Relaxed structures: FeCoB2

The outermost plane of Fe on both faces of a (010) film of FeCoB2 was replaced by Mn or Ni. The film has 16 atoms in its cell. They relaxed, at the in-plane lattice that an earlier step gave it.

A (010) film of FeCoB2, about 8 Å thick (on the ordered crystal's own axes), spin-polarized, relaxed in PBEsol (VASP):
16
Lattice="5.1906 0 0 0 3.0065 0 0 0 19.8638" pbc="T T F"
Fe 4.154 0 6.569
B 2.766 1.503 6.646
B 2.244 0 7.272
Co 0.881 1.503 7.454
B 5.045 0 8.489
Co 3.651 1.503 8.496
Fe 1.74 0 9.412
B 0.281 1.503 9.444
B 2.876 1.503 10.42
Fe 4.335 0 10.452
B 2.45 0 11.375
Co 1.056 1.503 11.368
Co 3.477 1.503 12.41
B 4.839 0 12.591
B 0.171 1.503 13.218
Fe 1.559 0 13.294

A (010) film of FeCoB2, about 8 Å thick (on the ordered crystal's own axes), with Mn for the outermost Fe, spin-polarized, relaxed in PBEsol (VASP):
16
Lattice="5.1906 0 0 0 3.0065 0 0 0 19.7508" pbc="T T F"
Mn 4.192 0 6.419
B 2.732 1.503 6.574
B 2.264 0 7.243
Co 0.855 1.503 7.397
Co 3.65 1.503 8.414
B 5.047 0 8.45
Fe 1.743 0 9.363
B 0.28 1.503 9.394
Fe 4.338 0 10.388
B 2.876 1.503 10.357
B 2.451 0 11.301
Co 1.055 1.503 11.337
Co 3.45 1.503 12.353
B 4.859 0 12.508
B 0.136 1.503 13.176
Mn 1.597 0 13.332

A (010) film of FeCoB2, about 8 Å thick (on the ordered crystal's own axes), with Ni for the outermost Fe, spin-polarized, relaxed in PBEsol (VASP):
16
Lattice="5.1906 0 0 0 3.0065 0 0 0 19.7508" pbc="T T F"
Ni 4.137 0 6.573
B 2.779 1.503 6.624
B 2.264 0 7.27
Co 0.896 1.503 7.386
B 5.043 0 8.419
Co 3.635 1.503 8.469
Fe 1.734 0 9.361
B 0.275 1.503 9.369
Fe 4.33 0 10.39
B 2.87 1.503 10.382
B 2.447 0 11.332
Co 1.039 1.503 11.281
Co 3.491 1.503 12.365
B 4.859 0 12.481
B 0.184 1.503 13.127
Ni 1.542 0 13.178
